Relaxed structures: CdS

Films of CdS with (10-10) faces were cut to different thicknesses. Each has the bulk's composition, and bare surfaces. The in-plane lattice was held at the bulk's, and all atoms relaxed.

The (10-10) surface of CdS (P63mc), 3.6 Å film, relaxed in PBEsol (Quantum ESPRESSO):
4
Lattice="4.1309 0 0 0 6.7218 0 0 0 14.1922" pbc="T T F"
S 2.065 4.353 6.237
Cd 0 3.204 6.92
Cd 2.065 6.565 7.272
S 0 0.992 7.956

The (10-10) surface of CdS (P63mc), 7.2 Å film, relaxed in PBEsol (Quantum ESPRESSO):
8
Lattice="4.1309 0 0 0 6.7218 0 0 0 17.7689" pbc="T T F"
S 2.065 4.22 6.25
Cd 2.065 6.456 7.158
Cd 0 3.492 7.439
S 0 0.944 7.837
S 0 4.305 9.932
Cd 0 0.131 10.33
Cd 2.065 3.095 10.611
S 2.065 0.859 11.519

The (10-10) surface of CdS (P63mc), 10.7 Å film, relaxed in PBEsol (Quantum ESPRESSO):
12
Lattice="4.1309 0 0 0 6.7218 0 0 0 21.3456" pbc="T T F"
S 2.065 4.148 6.282
Cd 2.065 6.406 7.113
Cd 0 3.47 7.512
S 0 0.907 7.773
S 0 4.282 9.969
Cd 0 0.094 10.205
Cd 2.065 3.454 11.14
S 2.065 0.921 11.376
S 2.065 4.268 13.572
Cd 2.065 0.109 13.833
Cd 0 3.045 14.233
S 0 0.788 15.064

The (10-10) surface of CdS (P63mc), 14.3 Å film, relaxed in PBEsol (Quantum ESPRESSO):
16
Lattice="4.1309 0 0 0 6.7218 0 0 0 24.9223" pbc="T T F"
S 2.065 4.115 6.295
Cd 2.065 6.384 7.091
Cd 0 3.454 7.537
S 0 0.884 7.748
S 0 4.251 9.994
Cd 0 0.058 10.168
Cd 2.065 3.446 11.195
S 2.065 0.91 11.328
S 2.065 4.271 13.595
Cd 2.065 0.085 13.727
Cd 0 3.419 14.754
S 0 0.89 14.929
S 0 4.245 17.175
Cd 0 0.093 17.386
Cd 2.065 3.023 17.831
S 2.065 0.754 18.628
